CoCuAl12 (R-3)

This crystal was derived from NiAl6 (R-3; itself made from Al by substitution) by replacing 50% of the Ni by Cu in an ordered pattern, then replacing Ni by Co.

Method
Structure relaxed by r2SCAN in the program VASP. Relaxed separately: the machine-learned potential MACE-MPA-0.

Computing times, on virtual CPUs of a shared Intel Xeon server
Method | k-points | One run
r2SCAN (VASP) | 6×6×6 | not given
r2SCAN (GPAW) | 6×6×6 | 4.9 min on 8 CPUs
TM (VASP) | 6×6×6 | not given
MACE-MPA-0 | n/a | under 1 s on 1 CPU
One run is the wall time to compute the 14-atom cell from scratch, at fixed geometry with those k-points, plus any analysis of its bands, orbitals and charges, which differs between methods.

The properties listed below are for a state with no moment on Co. The density of states is a broadened average over interpolated bands, and can be 20% or more from the value at the Fermi level itself.

Structure
The crystal is trigonal, R-3 (No. 148, hexagonal axes), with a = 7.285 Å, c = 13.545 Å. Its sites are Al 18f (0.1535, 0.4300, 0.0046), 18f (0.1895, 0.2440, 0.1677); Cu 3a (0, 0, 0); Co 3b (0, 0, 1/2).

Properties
Method | Formation energy (eV/atom) | Volume per atom (Å³) | Bulk modulus (GPa) | Density of states within 0.4 eV of E_F (states/eV per atom)
r2SCAN | −0.058 | 14.82 | n/a | 0.38
MACE-MPA-0 | −0.054 | 15.23 | 94 | n/a

It has no band gap in r2SCAN, and the states at the Fermi level are mainly Co d and Al p.

Stability
At 0 K, MACE-MPA-0 finds no imaginary vibration at the zone centre.